Computed properties of PbZnSe2 (Pmmn)

The starting structure is that of InS (Pnnm), with S replaced by Se and In replaced by equal parts of Zn and Pb in one ordered arrangement.

How was it computed?
We optimised the atoms and lattice with plane-wave rev-vdW-DF2 in VASP, keeping the symmetry. We then ran the hybrid HSE06 (VASP) on the result. For comparison we relaxed it with r2SCAN+rVV10 (VASP) and the hybrid sX-LDA (VASP).

Computing times, on virtual CPUs of a shared Intel Xeon server
Method | k-points | One run
rev-vdW-DF2 (VASP) | 6×2×6 | 3 min on 1 CPU
r2SCAN+rVV10 (VASP) | 6×2×6 | 3.3 min on 6 CPUs
HSE06 (VASP) | 3×1×3 | 4.6 min on 1 CPU
sX-LDA (VASP) | 5×2×5 | 15 min on 16 CPUs
One run is the wall time to compute the 8-atom cell from scratch, at fixed geometry with those k-points, plus any analysis of its bands, orbitals and charges, which differs between methods. Semilocal runs correct the energies, forces and stresses of sX-LDA (VASP) for a coarse k-mesh, and a single run's time leaves them out.

Spin-orbit coupling is left out of the properties listed below, though the crystal holds Pb. sX-LDA is the LDA with full exact exchange under Thomas-Fermi (exponential) screening. This is VASP's form of it, with one range for all crystals, so its errors needn't be those of other published forms. A review of the runs doubts the band gap from HSE06 (VASP), as the k-points may have missed a band edge, or a crossing of bands.

Where are the atoms?
The crystal is orthorhombic, Pmmn (No. 59, origin choice 1), with a = 4.269 Å, b = 4.301 Å, c = 11.847 Å. Its sites are Zn 2b (1/2, 0, 0.4977); Se 2b (1/2, 0, 0.1149), 2a (0, 0, 0.6185); Pb 2b (0, 1/2, 0.1254). Zn has 4 Se at 2.55 to 2.57 Å; Pb has 5 Se at 2.85 to 3.03 Å.

What does the calculation predict?
Property | Method and value
Band gap (eV) | rev-vdW-DF2 gives 0.00, HSE06 gives 0.71, r2SCAN+rVV10 gives 0.00
Formation energy (eV/atom) | rev-vdW-DF2 gives −0.476, r2SCAN+rVV10 gives −0.589
Volume per atom (Å³) | rev-vdW-DF2 gives 27.19, r2SCAN+rVV10 gives 26.98, sX-LDA gives 26.47
Bulk modulus (GPa) | rev-vdW-DF2 gives 28
Shear modulus (GPa) | rev-vdW-DF2 gives 14
Highest TO phonon at Γ (cm⁻¹) | rev-vdW-DF2 gives 221

It has no band gap in rev-vdW-DF2.

What is known of its stability?
At 0 K, rev-vdW-DF2 finds no imaginary vibration at the zone centre.